Relaxed structures: Zr2TiN3

In Zr2TiN3, one Ti atom in 4 was replaced by Mn or Hf. All runs used one cell of 24 atoms, in which the atoms and the lattice relaxed.

Hf substituting for Ti in Zr2TiN3 (P-3m1), 1 in 4, relaxed in PBEsol (VASP):
{"group": "P-3m1", "cell": {"a": 6.327, "c": 7.734}, "sites": [["Hf", "1a", 0, 0, 0], ["N", "1b", 0, 0, 0.5], ["N", "2d", "1/3", "2/3", 0.153], ["N", "3f", 0, 0.5, 0.5], ["N", "6i", 0.1684, 0.3368, 0.8447], ["Ti", "3e", 0, 0.5, 0], ["Zr", "2d", "1/3", "2/3", 0.6745], ["Zr", "6i", 0.1679, 0.3358, 0.3283]]}
